Relaxed structures: CdZnGe2Bi4

Biaxial strain was applied to CdZnGe2Bi4 in the (001) plane. Positive strain is tensile. The atoms and the rest of the lattice relaxed, so that the only stress is the imposed one.

CdZnGe2Bi4 (I-4), relaxed in optB88-vdW (CP2K):
{"group": "I-4", "cell": {"a": 6.608, "c": 12.951}, "sites": [["Bi", "8g", 0.2401, 0.7548, 0.6288], ["Cd", "2a", 0, 0, 0], ["Ge", "2b", 0, 0, 0.5], ["Ge", "2c", 0, 0.5, 0.25], ["Zn", "2d", 0, 0.5, 0.75]]}

CdZnGe2Bi4 (I-4), -1.5% biaxial strain in the (001) plane, relaxed in r2SCAN (our DFT code):
{"group": "I-4", "cell": {"a": 6.372, "c": 12.926}, "sites": [["Bi", "8g", 0.2397, 0.7545, 0.629], ["Cd", "2a", 0, 0, 0], ["Ge", "2b", 0, 0, 0.5], ["Ge", "2c", 0, 0.5, 0.25], ["Zn", "2d", 0, 0.5, 0.75]]}

CdZnGe2Bi4 (I-4), -1.5% biaxial strain in the (001) plane, relaxed in PBEsol (our DFT code):
{"group": "I-4", "cell": {"a": 6.336, "c": 12.878}, "sites": [["Bi", "8g", 0.2398, 0.753, 0.629], ["Cd", "2a", 0, 0, 0], ["Ge", "2b", 0, 0, 0.5], ["Ge", "2c", 0, 0.5, 0.25], ["Zn", "2d", 0, 0.5, 0.75]]}

CdZnGe2Bi4 (I-4), -1.5% biaxial strain in the (001) plane, relaxed in HSE06 (our DFT code):
{"group": "I-4", "cell": {"a": 6.38, "c": 12.892}, "sites": [["Bi", "8g", 0.2407, 0.7569, 0.6287], ["Cd", "2a", 0, 0, 0], ["Ge", "2b", 0, 0, 0.5], ["Ge", "2c", 0, 0.5, 0.25], ["Zn", "2d", 0, 0.5, 0.75]]}

CdZnGe2Bi4 (I-4), -3% biaxial strain in the (001) plane, relaxed in r2SCAN (our DFT code):
{"group": "I-4", "cell": {"a": 6.275, "c": 13.152}, "sites": [["Bi", "8g", 0.2396, 0.7533, 0.6291], ["Cd", "2a", 0, 0, 0], ["Ge", "2b", 0, 0, 0.5], ["Ge", "2c", 0, 0.5, 0.25], ["Zn", "2d", 0, 0.5, 0.75]]}

CdZnGe2Bi4 (I-4), -3% biaxial strain in the (001) plane, relaxed in PBEsol (our DFT code):
{"group": "I-4", "cell": {"a": 6.24, "c": 13.124}, "sites": [["Bi", "8g", 0.2395, 0.7519, 0.629], ["Cd", "2a", 0, 0, 0], ["Ge", "2b", 0, 0, 0.5], ["Ge", "2c", 0, 0.5, 0.25], ["Zn", "2d", 0, 0.5, 0.75]]}

CdZnGe2Bi4 (I-4), -3% biaxial strain in the (001) plane, relaxed in HSE06 (our DFT code):
{"group": "I-4", "cell": {"a": 6.283, "c": 13.105}, "sites": [["Bi", "8g", 0.2405, 0.7556, 0.6287], ["Cd", "2a", 0, 0, 0], ["Ge", "2b", 0, 0, 0.5], ["Ge", "2c", 0, 0.5, 0.25], ["Zn", "2d", 0, 0.5, 0.75]]}

CdZnGe2Bi4 (I-4), -4.5% biaxial strain in the (001) plane, relaxed in r2SCAN (our DFT code):
{"group": "I-4", "cell": {"a": 6.178, "c": 13.378}, "sites": [["Bi", "8g", 0.2394, 0.7521, 0.6291], ["Cd", "2a", 0, 0, 0], ["Ge", "2b", 0, 0, 0.5], ["Ge", "2c", 0, 0.5, 0.25], ["Zn", "2d", 0, 0.5, 0.75]]}

CdZnGe2Bi4 (I-4), -4.5% biaxial strain in the (001) plane, relaxed in PBEsol (our DFT code):
{"group": "I-4", "cell": {"a": 6.143, "c": 13.368}, "sites": [["Bi", "8g", 0.2393, 0.7509, 0.6291], ["Cd", "2a", 0, 0, 0], ["Ge", "2b", 0, 0, 0.5], ["Ge", "2c", 0, 0.5, 0.25], ["Zn", "2d", 0, 0.5, 0.75]]}

CdZnGe2Bi4 (I-4), -4.5% biaxial strain in the (001) plane, relaxed in HSE06 (our DFT code):
{"group": "I-4", "cell": {"a": 6.186, "c": 13.318}, "sites": [["Bi", "8g", 0.2402, 0.7544, 0.6288], ["Cd", "2a", 0, 0, 0], ["Ge", "2b", 0, 0, 0.5], ["Ge", "2c", 0, 0.5, 0.25], ["Zn", "2d", 0, 0.5, 0.75]]}

CdZnGe2Bi4 (I-4), -4.5% biaxial strain in the (001) plane, relaxed in optB88-vdW (CP2K):
{"group": "I-4", "cell": {"a": 6.31, "c": 13.69}, "sites": [["Bi", "8g", 0.2396, 0.7516, 0.6289], ["Cd", "2a", 0, 0, 0], ["Ge", "2b", 0, 0, 0.5], ["Ge", "2c", 0, 0.5, 0.25], ["Zn", "2d", 0, 0.5, 0.75]]}

CdZnGe2Bi4 (I-4), -4.5% biaxial strain in the (001) plane, other dimensions held, relaxed in r2SCAN (our DFT code):
{"group": "I-4", "cell": {"a": 6.178, "c": 12.698}, "sites": [["Bi", "8g", 0.2391, 0.7528, 0.6293], ["Cd", "2a", 0, 0, 0], ["Ge", "2b", 0, 0, 0.5], ["Ge", "2c", 0, 0.5, 0.25], ["Zn", "2d", 0, 0.5, 0.75]]}

CdZnGe2Bi4 (I-4), -4.5% biaxial strain in the (001) plane, other dimensions held, relaxed in PBEsol (our DFT code):
{"group": "I-4", "cell": {"a": 6.143, "c": 12.632}, "sites": [["Bi", "8g", 0.2392, 0.7515, 0.6293], ["Cd", "2a", 0, 0, 0], ["Ge", "2b", 0, 0, 0.5], ["Ge", "2c", 0, 0.5, 0.25], ["Zn", "2d", 0, 0.5, 0.75]]}

CdZnGe2Bi4 (I-4), -4.5% biaxial strain in the (001) plane, other dimensions held, relaxed in HSE06 (our DFT code):
{"group": "I-4", "cell": {"a": 6.186, "c": 12.677}, "sites": [["Bi", "8g", 0.24, 0.7549, 0.629], ["Cd", "2a", 0, 0, 0], ["Ge", "2b", 0, 0, 0.5], ["Ge", "2c", 0, 0.5, 0.25], ["Zn", "2d", 0, 0.5, 0.75]]}
